Relaxed structures: La5AuSn2

The amount of Sb in La5AuSn2 was varied, by putting it in place of one Sn atom in cells of 32 and 16 atoms. In each cell the atoms and the lattice relaxed.

La5AuSn2 (Pbam), relaxed in r2SCAN+D3(BJ):
{"group": "Pbam", "cell": {"a": 8.266, "b": 12.927, "c": 4.871}, "sites": [["Au", "2c", 0, 0.5, 0], ["La", "2a", 0, 0, 0], ["La", "4g", 0.1578, 0.2827, 0], ["La", "4h", 0.1878, 0.5656, 0.5], ["Sn", "4h", 0.07, 0.8292, 0.5]]}

Sb substituting for Sn in La5AuSn2 (Pbam), 12.5% Sb, relaxed in r2SCAN:
32
Lattice="-8.3853 0.001 -4.8705 8.3853 -0.001 -4.8705 0.0015 -12.9865 0" pbc="T T T"
La 2.615 -12.125 -7.306
Sn -0.578 -10.776 -7.306
Sn 3.609 -8.716 -7.306
La -1.565 -7.347 -7.306
La 1.592 -5.669 -7.306
Sn -3.604 -4.269 -7.306
Sb 0.587 -2.232 -7.306
La -2.608 -0.854 -7.306
La 0.001 -12.974 -4.854
La -2.883 -10.19 -4.872
La 5.502 -10.191 -4.869
La -7.065 -9.298 -4.876
La 1.32 -9.299 -4.865
Au -8.378 -6.485 -4.871
La -4.196 -6.493 -4.872
Au 0.007 -6.486 -4.87
La 4.19 -6.494 -4.869
La -1.323 -3.69 -4.869
La 7.063 -3.691 -4.872
La -5.497 -2.801 -4.875
La 2.889 -2.802 -4.866
Au -4.206 -0.005 -4.876
Au 4.18 -0.006 -4.865
La 2.598 -12.135 -2.435
Sn -0.593 -10.76 -2.435
Sn 3.614 -8.714 -2.435
La -1.576 -7.339 -2.435
La 1.578 -5.63 -2.435
Sn -3.61 -4.268 -2.435
Sn 0.582 -2.224 -2.435
La -2.608 -0.846 -2.435
La 0.001 -12.974 -0.016

Sb substituting for Sn in La5AuSn2 (Pbam), 12.5% Sb, relaxed in PBEsol:
32
Lattice="-8.1227 -0.0014 -4.8587 8.1227 0.0014 -4.8587 -0.0023 -12.7197 0" pbc="T T T"
La 2.51 -11.891 -7.288
Sn -0.582 -10.555 -7.288
Sn 3.476 -8.536 -7.288
La -1.531 -7.197 -7.288
La 1.554 -5.547 -7.288
Sn -3.481 -4.184 -7.288
Sb 0.584 -2.18 -7.288
La -2.512 -0.84 -7.288
La -2.791 -9.956 -4.857
La 5.331 -9.955 -4.861
La -6.843 -9.135 -4.863
La 1.28 -9.134 -4.855
Au -8.117 -6.355 -4.86
La -4.065 -6.36 -4.858
Au 0.006 -6.353 -4.857
La 4.058 -6.358 -4.859
La -1.282 -3.584 -4.865
La 6.841 -3.582 -4.852
La -5.336 -2.771 -4.856
La 2.787 -2.77 -4.862
Au -4.073 -0.006 -4.866
Au 4.05 -0.005 -4.852
La -0.001 -12.712 -4.85
La 2.501 -11.883 -2.429
Sn -0.591 -10.542 -2.429
Sn 3.485 -8.531 -2.429
La -1.544 -7.185 -2.429
La 1.54 -5.514 -2.429
Sn -3.477 -4.182 -2.429
Sn 0.577 -2.175 -2.429
La -2.515 -0.825 -2.429
La -0.001 -12.712 -0.009

Sb substituting for Sn in La5AuSn2 (Pbam), 12.5% Sb, relaxed in r2SCAN+D3(BJ):
32
Lattice="-8.2898 -0.0001 -4.8613 8.2898 0.0001 -4.8613 -0.0002 -12.8868 0" pbc="T T T"
La 2.575 -12.037 -7.292
Sn -0.581 -10.694 -7.292
Sn 3.559 -8.649 -7.292
La -1.555 -7.291 -7.292
La 1.579 -5.624 -7.292
Sn -3.557 -4.236 -7.292
Sb 0.588 -2.214 -7.292
La -2.571 -0.849 -7.292
La -2.848 -10.097 -4.863
La 5.441 -10.096 -4.86
La -6.983 -9.243 -4.866
La 1.307 -9.243 -4.857
Au -8.283 -6.437 -4.862
La -4.15 -6.442 -4.862
Au 0.007 -6.437 -4.861
La 4.139 -6.442 -4.861
La -1.308 -3.648 -4.861
La 6.982 -3.647 -4.862
La -5.437 -2.793 -4.865
La 2.853 -2.793 -4.857
Au -4.156 -0.004 -4.867
Au 4.133 -0.004 -4.856
La -0.002 -12.877 -4.846
La 2.56 -12.042 -2.431
Sn -0.594 -10.678 -2.431
Sn 3.565 -8.646 -2.431
La -1.566 -7.282 -2.431
La 1.565 -5.586 -2.431
Sn -3.561 -4.235 -2.431
Sn 0.582 -2.208 -2.431
La -2.573 -0.84 -2.431
La -0.002 -12.877 -0.015

Sb substituting for Sn in La5AuSn2 (Pbam), 12.5% Sb, relaxed in HSE06:
32
Lattice="-8.3742 0.0014 -4.8754 8.3742 -0.0014 -4.8754 0.0022 -12.9964 0" pbc="T T T"
La 2.633 -12.14 -7.313
Sn -0.56 -10.792 -7.313
Sn 3.621 -8.717 -7.313
La -1.544 -7.349 -7.313
La 1.568 -5.674 -7.313
Sn -3.617 -4.277 -7.313
Sb 0.568 -2.227 -7.313
La -2.624 -0.852 -7.313
La -0.003 -12.987 -4.86
La -2.859 -10.194 -4.876
La 5.516 -10.195 -4.875
La -7.037 -9.306 -4.88
La 1.338 -9.307 -4.871
Au -8.367 -6.492 -4.876
La -4.192 -6.496 -4.877
Au 0.007 -6.494 -4.875
La 4.182 -6.498 -4.874
La -1.336 -3.697 -4.876
La 7.039 -3.698 -4.875
La -5.506 -2.799 -4.877
La 2.868 -2.8 -4.873
Au -4.198 -0.003 -4.88
Au 4.176 -0.004 -4.871
La 2.62 -12.15 -2.438
Sn -0.574 -10.775 -2.438
Sn 3.625 -8.716 -2.438
La -1.554 -7.342 -2.438
La 1.554 -5.637 -2.438
Sn -3.62 -4.276 -2.438
Sn 0.566 -2.218 -2.438
La -2.626 -0.844 -2.438
La -0.003 -12.987 -0.016

Sb substituting for Sn in La5AuSn2 (Pbam), 25% Sb, relaxed in r2SCAN:
16
Lattice="0 0 4.8584 8.4106 -0.0033 0 -0.0051 12.956 0" pbc="T T T"
La 0.001 0.026 0
La 5.499 2.775 0
La 1.314 3.68 0
Au 0.011 6.493 0
La 4.195 6.476 0
La 7.083 9.269 0
La 2.911 10.165 0
Au 4.176 12.942 0
La 2.596 0.864 2.429
Sn 7.809 2.209 2.429
Sn 3.613 4.259 2.429
La 6.831 5.626 2.429
La 1.599 7.318 2.429
Sn 4.8 8.699 2.429
Sb 0.591 10.727 2.429
La 5.804 12.097 2.429

Sb substituting for Sn in La5AuSn2 (Pbam), 25% Sb, relaxed in PBEsol:
16
Lattice="0 0 4.8499 8.1362 0.0011 0 0.0018 12.6918 0" pbc="T T T"
La 0.003 0.017 0
La 5.33 2.749 0
La 1.281 3.579 0
La 4.067 6.348 0
Au 0.015 6.362 0
La 6.856 9.122 0
La 2.798 9.93 0
Au 4.051 12.678 0
La 2.498 0.829 2.425
Sn 7.544 2.167 2.425
Sn 3.486 4.174 2.425
La 6.601 5.519 2.425
La 1.562 7.171 2.425
Sn 4.658 8.524 2.425
Sb 0.586 10.515 2.425
La 5.63 11.857 2.425

Sb substituting for Sn in La5AuSn2 (Pbam), 25% Sb, relaxed in r2SCAN+D3(BJ):
16
Lattice="0 0 4.85 8.3099 -0.0019 0 -0.0029 12.8584 0" pbc="T T T"
La 0.002 0.023 0
La 5.439 2.77 0
La 1.303 3.638 0
Au 0.011 6.445 0
La 4.147 6.43 0
La 6.998 9.217 0
La 2.872 10.075 0
Au 4.13 12.845 0
La 2.558 0.852 2.425
Sn 7.71 2.194 2.425
Sn 3.564 4.227 2.425
La 6.743 5.585 2.425
La 1.587 7.262 2.425
Sn 4.749 8.636 2.425
Sb 0.592 10.646 2.425
La 5.742 12.009 2.425

Sb substituting for Sn in La5AuSn2 (Pbam), 25% Sb, relaxed in HSE06:
16
Lattice="0 0 4.8628 8.3978 -0.0002 0 -0.0003 12.9615 0" pbc="T T T"
La 8.391 0.022 0
La 5.513 2.782 0
La 1.336 3.679 0
Au 0.013 6.494 0
La 4.187 6.482 0
La 7.058 9.274 0
La 2.892 10.177 0
Au 4.178 12.949 0
La 2.613 0.857 2.431
Sn 7.817 2.206 2.431
Sn 3.626 4.267 2.431
La 6.841 5.636 2.431
La 1.576 7.32 2.431
Sn 4.778 8.698 2.431
Sb 0.577 10.74 2.431
La 5.783 12.107 2.431
